Relaxed structures from a DFT study of interstitial Cu in BN (F-43m)

They can include metastable forms and reference structures, such as a clean host or a free molecule. Learned potentials proposed many of the starting structures, and made any amorphous part.

A periodic cell (B64CuN64, net moment 1 μB), relaxed in r2SCAN with forces of up to 0.24 eV/Å left:
129
Lattice="-7.2194 0 7.2194 0 7.2194 7.2194 -7.2194 7.2194 0" pbc="T T T"
B -1.802 1.802 0.009
B -3.607 1.808 1.808
B -3.668 5.331 1.842
B -9.017 7.22 1.806
B -7.219 9.023 1.806
B -5.546 7.124 1.854
N -2.703 2.715 2.703
N -8.114 8.124 2.706
N -4.52 4.461 2.761
N -6.373 6.293 2.772
B -5.409 1.805 3.619
B -1.794 1.816 3.59
B -7.213 3.606 3.631
B -3.61 3.602 3.626
B -9.021 5.417 3.62
B -5.421 5.395 3.646
B -1.802 5.417 3.615
B -7.229 7.215 3.631
B -3.604 7.219 3.644
B -5.414 9.028 3.622
N -4.503 2.719 4.507
N -6.319 4.504 4.539
N -2.699 4.516 4.513
N -8.107 6.321 4.508
N -4.511 6.312 4.528
N -9.91 8.132 4.458
N -6.312 8.125 4.513
N -8.111 9.933 4.502
B -7.211 1.801 5.431
B -3.585 1.836 5.379
B -9.023 3.61 5.432
B -5.405 3.608 5.428
B -1.794 3.623 5.41
B -7.217 5.417 5.43
B -3.604 5.412 5.422
B -0.002 5.413 5.412
B -8.986 7.238 5.385
B -5.412 7.222 5.422
B -1.799 7.219 5.424
B -7.202 9.029 5.411
B -3.608 9.027 5.426
B -5.414 10.823 5.414
N -9.876 6.237 6.195
N -11.785 8.159 6.188
N -6.309 2.705 6.332
N -8.119 4.513 6.331
N -4.504 4.513 6.325
N -6.31 6.319 6.323
N -2.702 6.314 6.321
N -8.085 8.135 6.308
N -4.509 8.122 6.323
N -6.312 9.928 6.312
N -9.909 9.954 6.308
N -8.117 11.735 6.311
B -10.536 7.464 6.562
B -7.217 3.612 7.23
B -9.031 5.421 7.222
B -5.409 5.416 7.226
B -7.207 7.23 7.219
B -3.605 7.219 7.222
B -12.626 9.016 7.218
B -5.413 9.029 7.222
B -8.959 9.08 7.21
B -10.81 10.841 7.218
B -7.219 10.825 7.225
B -3.617 10.829 7.221
B -9.016 12.632 7.222
B -5.469 12.566 7.224
B -7.223 14.425 7.219
N -8.119 2.71 8.124
N -9.941 4.515 8.124
N -6.314 4.514 8.126
N -8.122 6.337 8.122
N -4.507 6.318 8.124
N -13.544 8.101 8.128
N -6.309 8.127 8.126
N -2.706 8.12 8.126
N -11.709 9.936 8.126
N -4.513 9.926 8.127
N -8.074 9.967 8.125
N -9.916 11.736 8.128
N -6.363 11.684 8.119
N -8.117 13.525 8.13
Cu -11.002 7.388 8.206
N -11.987 6.039 8.284
N -9.654 8.377 8.299
B -9.026 3.616 9.024
B -7.219 5.421 9.025
B -5.412 7.221 9.028
B -7.198 9.037 9.04
B -12.631 10.833 9.027
B -9 10.85 9.038
B -5.428 10.814 9.037
B -10.824 12.634 9.028
B -7.237 12.607 9.043
B -8.935 7.27 9.075
B -10.749 9.157 9.087
N -8.121 4.518 9.923
N -9.927 6.323 9.943
N -6.314 6.317 9.926
N -4.511 8.123 9.925
N -13.529 9.923 9.922
N -6.31 9.925 9.943
N -11.728 11.73 9.927
N -8.122 11.729 9.948
N -9.919 13.534 9.923
N -11.725 8.124 9.974
N -8.068 8.134 9.983
N -9.902 9.989 9.991
B -7.214 3.614 10.825
B -5.414 5.411 10.822
B -7.203 7.223 10.848
B -3.605 7.219 10.812
B -9.003 9.037 10.866
B -10.821 10.848 10.854
N -8.12 6.318 11.735
N -9.917 8.127 11.748
N -6.319 8.117 11.731
N -11.728 9.928 11.736
N -13.534 11.731 11.726
N -9.925 11.724 11.733
N -11.734 13.528 11.717
N -8.11 9.931 11.759
B -5.443 7.205 12.607
B -10.836 12.598 12.607
N -8.118 8.118 13.544
N -9.925 9.925 13.546
N -11.74 11.717 13.53
N -13.544 13.524 13.534

A periodic cell (B64CuN64, charge +1), relaxed in r2SCAN with forces of up to 0.22 eV/Å left:
129
Lattice="-7.2194 0 7.2194 0 7.2194 7.2194 -7.2194 7.2194 0" pbc="T T T"
N -2.709 2.67 2.633
N -4.54 4.493 2.635
N -6.31 6.305 2.687
N -8.123 8.119 2.685
B -3.777 3.419 3.313
B -1.807 1.797 3.584
B -5.411 5.402 3.587
B -7.218 7.213 3.586
N -4.65 2.511 4.356
N -6.34 4.506 4.477
N -8.124 6.308 4.48
N -4.5 6.329 4.478
N -9.924 8.091 4.471
N -6.318 8.116 4.483
N -8.11 9.932 4.478
N -2.45 4.758 4.558
Cu -3.634 3.675 5.097
B -5.571 3.61 5.419
B -7.237 5.417 5.389
B -3.517 5.593 5.383
B -9.019 7.199 5.386
B -5.419 7.221 5.388
B -10.841 8.883 5.379
B -7.214 9.016 5.386
B -8.869 10.894 5.397
N -6.348 2.684 6.3
N -8.128 4.504 6.286
N -9.931 6.307 6.284
N -6.328 6.316 6.283
N -2.68 6.372 6.333
N -11.745 8.092 6.294
N -8.123 8.111 6.28
N -4.513 8.117 6.285
N -6.318 9.92 6.284
N -8.066 11.75 6.33
N -4.583 4.54 6.394
N -9.896 9.879 6.351
B -5.42 1.792 7.201
B -7.239 3.606 7.205
B -9.028 5.408 7.187
B -5.449 5.438 7.221
B -1.789 5.423 7.213
B -10.829 7.199 7.199
B -7.228 7.212 7.183
B -3.611 7.231 7.205
B -9.007 8.996 7.207
B -5.424 9.011 7.179
B -7.204 10.824 7.203
B -10.84 10.82 7.285
N -8.127 2.701 8.096
N -9.93 4.503 8.086
N -6.333 4.508 8.1
N -11.731 6.306 8.095
N -8.127 6.31 8.082
N -4.518 6.315 8.093
N -13.536 8.114 8.099
N -9.929 8.109 8.092
N -6.327 8.109 8.078
N -2.707 8.115 8.091
N -11.742 9.909 8.113
N -8.123 9.918 8.088
N -4.522 9.91 8.076
N -9.922 11.732 8.106
N -6.318 11.725 8.091
N -8.114 13.537 8.107
B -7.22 1.801 9.001
B -9.022 3.611 8.982
B -5.426 3.605 9.005
B -10.822 5.409 8.983
B -7.223 5.408 8.988
B -3.616 5.413 9
B -12.631 7.211 9.001
B -9.028 7.215 8.983
B -5.427 7.195 8.976
B -1.804 7.215 9.002
B -10.829 9.01 9.004
B -7.241 9.009 8.975
B -3.626 8.979 8.957
B -9.022 10.819 9
B -5.452 10.806 8.957
B -7.216 12.627 9.003
N -8.113 4.511 9.879
N -9.924 6.322 9.878
N -6.322 6.306 9.886
N -11.731 8.116 9.898
N -8.13 8.114 9.884
N -4.531 8.078 9.861
N -13.538 9.921 9.899
N -9.928 9.92 9.895
N -6.353 9.903 9.864
N -11.735 11.725 9.895
N -8.124 11.724 9.895
N -9.928 13.527 9.894
B -5.508 8.925 10.726
B -7.211 3.613 10.789
B -5.419 5.408 10.793
B -8.954 5.478 10.752
B -10.82 7.227 10.786
B -7.22 7.215 10.79
B -3.621 7.193 10.783
B -12.634 9.019 10.801
B -9.026 9.017 10.793
B -10.832 10.822 10.799
B -7.239 10.811 10.785
B -9.028 12.624 10.799
N -8.079 6.355 11.692
N -9.922 8.12 11.698
N -6.346 8.089 11.688
N -11.733 9.92 11.699
N -8.127 9.917 11.697
N -13.534 11.73 11.699
N -9.929 11.723 11.698
N -11.736 13.526 11.696
B -7.193 5.433 12.605
B -8.997 7.244 12.605
B -5.428 7.2 12.597
B -10.83 9.02 12.602
B -7.235 9.005 12.598
B -12.634 10.823 12.602
B -9.03 10.821 12.602
B -10.832 12.623 12.601
N -8.116 8.125 13.512
N -9.928 9.919 13.504
N -11.734 11.725 13.504
N -13.528 13.536 13.512
B -7.215 7.217 14.416
B -9.026 9.022 14.41
B -10.833 10.82 14.401
B -12.631 12.627 14.41

A periodic cell (B140CuN140, charge +1), relaxed in r2SCAN:
281
Lattice="0 -10.829 -7.2194 10.829 7.2194 0 7.2194 0 10.829" pbc="T T T"
N 0.877 -9.925 -6.3
N 2.687 -8.112 -6.298
N 9.917 -4.516 -6.323
B 3.604 -9.022 -5.403
B 1.79 -7.207 -5.398
B 5.408 -7.217 -5.41
B 7.211 -5.42 -5.421
B 9.018 -3.614 -5.42
B 10.812 -1.8 -5.402
N 2.705 -9.922 -4.512
N 0.895 -8.117 -4.506
N 4.509 -8.119 -4.512
N 2.701 -6.31 -4.505
N 6.31 -6.317 -4.515
N 4.509 -4.509 -4.507
N 8.116 -4.518 -4.521
N 6.322 -2.722 -4.518
N 9.923 -2.709 -4.515
B 1.804 -9.017 -3.61
B 3.606 -7.216 -3.607
B 7.21 -7.217 -3.615
B 1.801 -5.41 -3.604
B 5.41 -5.415 -3.608
B 9.018 -5.412 -3.624
B 3.607 -3.609 -3.606
B 7.222 -3.62 -3.612
B 10.831 -3.597 -3.625
B 5.432 -1.835 -3.612
B 9.036 -1.82 -3.606
B 10.828 0.001 -3.603
N 2.707 -8.118 -2.708
N 6.315 -8.119 -2.707
N 4.509 -6.316 -2.707
N 8.111 -6.311 -2.715
N 2.706 -4.511 -2.703
N 6.314 -4.513 -2.709
N 9.926 -4.495 -2.731
N 4.516 -2.712 -2.703
N 8.136 -2.725 -2.707
N 11.735 -2.701 -2.714
N 6.368 -0.963 -2.694
N 9.931 -0.908 -2.703
N 8.139 0.883 -2.698
N 11.73 0.904 -2.704
B 10.837 -5.358 -1.867
B 3.612 -9.018 -1.807
B 5.411 -7.216 -1.805
B 9 -7.214 -1.827
B 3.608 -5.414 -1.803
B 7.21 -5.409 -1.806
B 1.804 -3.611 -1.802
B 5.415 -3.615 -1.799
B 9.027 -3.608 -1.808
B 12.644 -3.594 -1.819
B 3.614 -1.818 -1.793
B 7.245 -1.838 -1.797
B 10.834 -1.804 -1.804
B 9.039 -0.013 -1.793
B 12.634 0.002 -1.803
B 7.262 1.78 -1.764
B 10.831 1.803 -1.801
B 5.469 -0.087 -1.749
N 4.512 -8.118 -0.903
N 8.115 -8.113 -0.892
N 2.706 -6.316 -0.902
N 6.311 -6.312 -0.902
N 9.875 -6.244 -0.946
N 4.51 -4.512 -0.9
N 8.11 -4.499 -0.903
N 11.739 -4.494 -0.921
N 2.706 -2.711 -0.898
N 6.319 -2.714 -0.894
N 9.93 -2.708 -0.903
N 13.541 -2.7 -0.907
N 0.894 -0.912 -0.897
N 4.518 -0.93 -0.874
N 8.132 -0.913 -0.893
N 11.734 -0.903 -0.901
N 6.329 0.886 -0.88
N 9.932 0.899 -0.897
N 8.133 2.698 -0.889
N 11.731 2.707 -0.901
N 9.922 4.507 -0.904
B 5.413 -9.02 -0.001
B 3.609 -7.217 -0.001
B 7.205 -7.207 0.005
B 5.41 -5.411 0.002
B 8.994 -5.379 0.004
B 12.673 -5.371 -0.026
B 3.61 -3.613 0.004
B 7.213 -3.604 0.005
B 10.83 -3.599 -0.004
B 14.449 -3.597 -0.007
B 1.803 -1.812 0.005
B 5.418 -1.823 0.021
B 9.03 -1.807 0.007
B 12.636 -1.802 -0.002
B 3.613 -0.029 0.034
B 7.231 -0.013 0.019
B 10.834 -0.002 0.004
B 5.409 1.788 0.021
B 9.035 1.798 0.012
B 12.634 1.804 0
B 7.215 3.6 0
B 10.829 3.607 -0.001
B 9.016 5.408 -0.006
N 6.311 -8.118 0.908
N 4.51 -6.316 0.901
N 8.093 -6.288 0.909
N 11.745 -6.265 0.862
N 2.707 -4.513 0.902
N 6.31 -4.504 0.905
N 9.919 -4.501 0.9
N 13.548 -4.5 0.893
N 4.513 -2.714 0.912
N 8.122 -2.704 0.908
N 11.732 -2.707 0.901
N 15.342 -2.703 0.901
N 2.706 -0.912 0.915
N 6.322 -0.909 0.914
N 9.931 -0.904 0.906
N 13.536 -0.902 0.901
N 4.508 0.897 0.913
N 8.127 0.897 0.909
N 11.734 0.902 0.904
N 6.307 2.703 0.9
N 9.929 2.706 0.905
N 8.112 4.507 0.894
N 11.729 4.511 0.901
B 7.189 -9.026 1.824
B 5.408 -7.214 1.806
B 3.612 -5.413 1.801
B 7.201 -5.395 1.81
B 10.811 -5.394 1.801
B 5.416 -3.608 1.808
B 9.018 -3.599 1.811
B 12.634 -3.605 1.799
B 16.234 -3.614 1.803
B 3.613 -1.81 1.81
B 7.224 -1.804 1.815
B 10.83 -1.803 1.806
B 14.437 -1.804 1.801
B 1.801 0.004 1.806
B 5.419 -0.005 1.815
B 9.03 -0.001 1.81
B 12.636 0.001 1.803
B 7.217 1.802 1.804
B 10.832 1.804 1.804
B 9.018 3.608 1.796
B 12.638 3.612 1.8
B 10.826 5.419 1.794
B 8.937 -7.163 1.86
N 6.3 -9.932 2.714
N 6.31 -6.31 2.711
N 9.909 -6.294 2.721
N 4.52 -4.511 2.703
N 8.115 -4.501 2.714
N 11.726 -4.514 2.699
N 15.332 -4.52 2.702
N 6.319 -2.703 2.712
N 9.928 -2.705 2.71
N 13.534 -2.71 2.702
N 4.516 -0.901 2.71
N 8.127 -0.899 2.714
N 11.733 -0.902 2.707
N 15.339 -0.904 2.705
N 6.318 0.904 2.709
N 9.927 0.904 2.708
N 13.54 0.903 2.703
N 8.109 2.71 2.696
N 11.734 2.713 2.702
N 9.919 4.519 2.691
N 13.542 4.517 2.701
N 11.731 6.333 2.69
N 8.061 -8.109 2.759
B 7.186 -7.211 3.636
B 5.42 -5.41 3.605
B 9.011 -5.394 3.624
B 12.622 -5.414 3.607
B 7.22 -3.6 3.615
B 10.825 -3.61 3.608
B 14.432 -3.616 3.603
B 18.033 -3.614 3.612
B 5.423 -1.8 3.611
B 9.026 -1.8 3.614
B 12.634 -1.81 3.602
B 16.231 -1.807 3.614
B 3.616 0.007 3.607
B 7.222 0.003 3.614
B 10.831 0.002 3.607
B 14.443 -0.001 3.601
B 5.415 1.807 3.612
B 9.008 1.81 3.591
B 12.644 1.811 3.597
B 10.825 3.628 3.579
B 14.457 3.615 3.591
B 12.64 5.442 3.577
B 8.96 -9.014 3.667
B 10.802 -7.178 3.654
N 8.111 -6.307 4.524
N 11.721 -6.304 4.525
N 6.318 -4.506 4.513
N 9.921 -4.504 4.52
N 13.53 -4.519 4.504
N 4.521 -2.701 4.506
N 8.124 -2.7 4.518
N 11.732 -2.718 4.501
N 15.334 -2.715 4.508
N 6.322 -0.897 4.515
N 9.932 -0.898 4.516
N 13.541 -0.91 4.502
N 17.127 -0.902 4.527
N 4.515 0.908 4.511
N 8.124 0.909 4.516
N 11.739 0.914 4.507
N 15.352 0.902 4.502
N 9.892 2.723 4.47
N 13.564 2.715 4.484
N 11.742 4.564 4.452
N 13.544 6.329 4.501
B 10.81 1.853 5.337
B 12.686 3.665 5.328
B 7.216 -5.407 5.421
B 10.821 -5.402 5.427
B 5.424 -3.604 5.41
B 9.021 -3.604 5.421
B 12.631 -3.618 5.41
B 7.222 -1.8 5.418
B 10.832 -1.823 5.399
B 14.44 -1.819 5.409
B 5.418 0.006 5.413
B 9.028 0.005 5.42
B 12.638 -0.021 5.392
B 16.244 -0.002 5.418
B 7.215 1.808 5.416
B 14.472 1.809 5.386
B 14.456 5.428 5.401
N 11.676 2.903 6.072
N 8.118 -4.508 6.322
N 6.317 -2.705 6.319
N 9.926 -2.706 6.319
N 8.125 -0.898 6.323
N 11.746 -0.944 6.285
N 15.357 -0.926 6.317
N 6.316 0.905 6.318
N 9.945 0.922 6.336
N 13.608 0.859 6.268
N 17.144 0.902 6.322
N 15.35 2.705 6.311
N 13.557 4.525 6.301
N 15.346 6.323 6.312
B 10.942 3.906 6.956
B 7.22 -3.608 7.221
B 9.024 -1.807 7.223
B 10.876 -0.078 7.202
B 14.494 -0.063 7.229
B 7.2 -0.014 7.224
B 16.253 1.8 7.221
B 14.458 3.605 7.203
B 16.242 5.413 7.216
B 12.932 1.537 7.338
B 8.946 1.789 7.266
Cu 11.287 2.259 7.677
N 8.12 -2.707 8.125
N 6.304 -0.913 8.124
N 9.936 -0.907 8.13
N 11.926 0.656 8.07
N 8.079 0.871 8.137
N 13.587 2.667 8.138
N 17.145 2.706 8.124
N 15.337 4.504 8.117
N 9.682 2.658 8.314
B 7.212 -1.811 9.026
B 9.002 -0.022 9.029
B 12.629 3.607 9.021
B 16.246 3.604 9.026
B 14.437 5.412 9.014
B 10.562 1.924 9.322
N 13.522 4.499 9.914
N 9.882 0.854 9.999
N 11.69 2.723 9.979

A periodic cell (B140CuN140, charge +3), relaxed in r2SCAN:
281
Lattice="0 -10.829 -7.2194 10.829 7.2194 0 7.2194 0 10.829" pbc="T T T"
B 10.823 -3.612 -7.214
N 0.899 -9.929 -6.315
N 2.706 -8.129 -6.314
N 9.921 -4.512 -6.316
B 3.611 -9.033 -5.41
B 1.807 -7.248 -5.399
B 5.423 -7.233 -5.406
B 7.216 -5.419 -5.409
B 9.023 -3.613 -5.413
B 10.827 -1.815 -5.413
N 2.708 -9.929 -4.511
N 0.903 -8.128 -4.508
N 4.51 -8.122 -4.511
N 2.711 -6.322 -4.505
N 6.311 -6.316 -4.512
N 4.508 -4.503 -4.503
N 8.115 -4.512 -4.513
N 6.346 -2.688 -4.472
N 9.924 -2.709 -4.512
B 1.807 -9.032 -3.607
B 3.614 -7.231 -3.597
B 7.218 -7.221 -3.61
B 1.809 -5.427 -3.58
B 5.421 -5.421 -3.596
B 9.023 -5.418 -3.614
B 3.615 -3.607 -3.577
B 7.235 -3.611 -3.592
B 10.829 -3.614 -3.614
B 5.422 -1.783 -3.578
B 9.032 -1.805 -3.607
B 10.835 -0.004 -3.605
N 2.709 -8.125 -2.706
N 6.311 -8.12 -2.707
N 4.511 -6.317 -2.705
N 8.116 -6.319 -2.712
N 2.708 -4.512 -2.697
N 6.316 -4.512 -2.705
N 9.925 -4.515 -2.711
N 4.513 -2.701 -2.698
N 8.129 -2.706 -2.7
N 11.733 -2.71 -2.709
N 6.324 -0.893 -2.693
N 9.932 -0.901 -2.708
N 8.129 0.904 -2.707
N 11.736 0.9 -2.701
B 3.611 -9.025 -1.807
B 5.41 -7.222 -1.805
B 3.611 -5.418 -1.796
B 7.215 -5.422 -1.812
B 10.827 -5.422 -1.819
B 1.803 -3.607 -1.79
B 5.413 -3.611 -1.802
B 9.028 -3.613 -1.814
B 12.638 -3.613 -1.815
B 3.606 -1.799 -1.792
B 7.225 -1.803 -1.803
B 10.837 -1.804 -1.814
B 5.415 0.007 -1.794
B 9.032 0.003 -1.808
B 12.639 -0.003 -1.802
B 7.226 1.8 -1.804
B 10.833 1.807 -1.798
N 4.509 -8.123 -0.902
N 8.114 -8.121 -0.904
N 2.707 -6.317 -0.901
N 6.313 -6.32 -0.904
N 9.919 -6.327 -0.915
N 4.513 -4.513 -0.9
N 8.117 -4.517 -0.912
N 11.734 -4.52 -0.913
N 2.706 -2.705 -0.898
N 6.312 -2.708 -0.907
N 9.931 -2.708 -0.91
N 13.539 -2.71 -0.907
N 0.896 -0.9 -0.896
N 4.512 -0.899 -0.897
N 8.127 -0.898 -0.904
N 11.735 -0.904 -0.904
N 6.322 0.903 -0.897
N 9.933 0.903 -0.903
N 8.129 2.701 -0.902
N 11.732 2.709 -0.899
N 9.923 4.514 -0.898
B 5.407 -9.024 -0.001
B 3.608 -7.219 -0.004
B 7.205 -7.232 -0.012
B 5.405 -5.424 -0.01
B 9.014 -5.431 -0.033
B 12.641 -5.437 -0.033
B 3.606 -3.609 0.001
B 7.204 -3.616 -0.031
B 10.838 -3.615 -0.033
B 14.452 -3.608 -0.019
B 1.801 -1.803 0.006
B 5.41 -1.804 -0.002
B 9.031 -1.793 -0.028
B 12.644 -1.8 -0.015
B 3.606 -0.001 0.005
B 7.223 0.004 -0.001
B 10.84 0.01 -0.01
B 5.418 1.799 0.004
B 9.032 1.808 -0.002
B 12.636 1.808 0.001
B 7.236 3.592 0.003
B 10.828 3.613 0.004
B 9.021 5.414 0.005
N 11.73 -6.377 0.842
N 6.309 -8.125 0.901
N 4.51 -6.319 0.9
N 8.117 -6.32 0.9
N 2.708 -4.511 0.901
N 6.322 -4.515 0.904
N 9.925 -4.523 0.871
N 13.566 -4.531 0.861
N 4.514 -2.708 0.902
N 8.103 -2.703 0.866
N 11.73 -2.717 0.893
N 15.333 -2.708 0.903
N 2.707 -0.903 0.904
N 6.317 -0.902 0.903
N 9.934 -0.899 0.897
N 13.533 -0.904 0.901
N 4.513 0.902 0.905
N 8.126 0.907 0.901
N 11.733 0.904 0.902
N 6.319 2.705 0.904
N 9.926 2.71 0.903
N 8.115 4.514 0.904
N 11.73 4.513 0.903
B 9.012 -3.593 1.647
B 7.173 -5.472 1.747
B 10.833 -5.499 1.722
B 12.664 -3.642 1.731
B 7.207 -9.033 1.805
B 9.01 -7.252 1.792
B 5.403 -7.23 1.794
B 3.606 -5.413 1.798
B 5.399 -3.613 1.795
B 16.236 -3.609 1.808
B 3.606 -1.805 1.805
B 7.207 -1.792 1.791
B 10.869 -1.764 1.762
B 14.433 -1.802 1.798
B 1.803 -0.004 1.806
B 5.41 0.003 1.806
B 9.03 0.027 1.791
B 12.643 0.014 1.796
B 7.22 1.809 1.807
B 10.832 1.815 1.801
B 9.024 3.613 1.806
B 12.632 3.613 1.803
B 10.827 5.414 1.805
N 11.85 -4.745 2.475
N 9.821 -2.651 2.648
N 6.308 -9.93 2.708
N 8.112 -8.132 2.706
N 6.32 -6.315 2.703
N 9.922 -6.347 2.699
N 4.513 -4.513 2.703
N 8.171 -4.477 2.742
N 15.333 -4.514 2.707
N 6.313 -2.705 2.703
N 13.512 -2.719 2.719
N 4.514 -0.902 2.708
N 8.102 -0.867 2.702
N 11.729 -0.896 2.714
N 15.336 -0.903 2.706
N 6.31 0.909 2.709
N 9.926 0.91 2.705
N 13.539 0.905 2.705
N 8.119 2.709 2.706
N 11.732 2.708 2.705
N 9.924 4.512 2.706
N 13.537 4.512 2.705
N 11.73 6.316 2.706
B 9.019 -9.037 3.613
B 7.2 -7.252 3.605
B 10.834 -7.25 3.611
B 9.009 -5.571 3.627
B 12.665 -5.488 3.58
B 5.403 -5.416 3.602
B 7.119 -3.608 3.608
B 9.179 -3.61 3.608
Cu 11.275 -3.613 3.613
B 14.437 -3.611 3.611
B 5.399 -1.797 3.611
B 16.236 -1.812 3.608
B 12.666 -1.732 3.639
B 9.011 -1.649 3.591
B 3.608 0 3.609
B 7.202 0.032 3.613
B 10.835 0.031 3.609
B 14.453 0.018 3.606
B 5.41 1.809 3.612
B 9.021 1.817 3.608
B 12.636 1.812 3.605
B 10.827 3.611 3.604
B 14.434 3.612 3.604
B 12.632 5.414 3.605
N 8.1 -6.354 4.518
N 11.728 -6.324 4.506
N 6.316 -4.512 4.512
N 13.511 -4.499 4.501
N 4.515 -2.707 4.508
N 8.172 -2.742 4.476
N 15.333 -2.707 4.514
N 6.324 -0.905 4.512
N 9.924 -0.874 4.52
N 13.567 -0.863 4.528
N 17.137 -0.91 4.511
N 4.513 0.901 4.511
N 8.114 0.912 4.514
N 11.735 0.906 4.511
N 15.351 0.91 4.51
N 9.923 2.707 4.508
N 13.541 2.707 4.506
N 11.731 4.508 4.507
N 13.538 6.315 4.508
N 9.82 -4.571 4.572
N 11.851 -2.475 4.745
B 7.208 -5.426 5.427
B 5.402 -3.603 5.419
B 14.459 -1.793 5.427
B 5.408 0.011 5.418
B 9.011 0.031 5.428
B 12.642 0.03 5.433
B 16.246 -0.001 5.415
B 7.21 1.813 5.416
B 10.825 1.806 5.408
B 14.442 1.812 5.412
B 9.016 3.606 5.404
B 12.633 3.604 5.402
B 14.438 5.415 5.406
B 10.866 -5.457 5.458
B 12.664 -3.578 5.489
B 7.175 -1.748 5.469
B 10.834 -1.721 5.498
B 9.011 -3.625 5.571
N 6.325 -2.705 6.313
N 9.924 -2.697 6.348
N 8.118 -0.9 6.319
N 15.35 -0.896 6.323
N 6.311 0.905 6.318
N 9.918 0.911 6.323
N 13.546 0.913 6.322
N 17.15 0.903 6.318
N 11.731 2.692 6.3
N 15.349 2.71 6.315
N 13.543 4.502 6.302
N 15.348 6.316 6.308
N 8.103 -4.517 6.353
N 11.731 -0.842 6.378
B 7.205 0.012 7.233
B 14.446 0.005 7.225
B 9.011 1.804 7.22
B 12.636 1.805 7.219
B 16.245 1.806 7.224
B 10.822 3.578 7.186
B 14.443 3.607 7.215
B 16.239 5.423 7.225
B 7.205 -3.604 7.251
B 9.012 -1.789 7.254
B 10.823 0.032 7.253
N 8.116 -2.703 8.134
N 6.311 -0.9 8.125
N 9.92 -0.893 8.135
N 8.112 0.902 8.124
N 11.731 0.919 8.139
N 9.917 2.699 8.116
N 13.545 2.699 8.116
N 17.144 2.709 8.129
N 15.35 4.507 8.115
B 7.212 -1.799 9.038
B 9.015 0.002 9.036
B 10.824 1.804 9.031
B 12.642 3.581 9.005
B 16.246 3.609 9.032
B 14.457 5.403 9.013
N 9.922 0.903 9.931
N 11.734 2.704 9.927
N 13.566 4.474 9.909
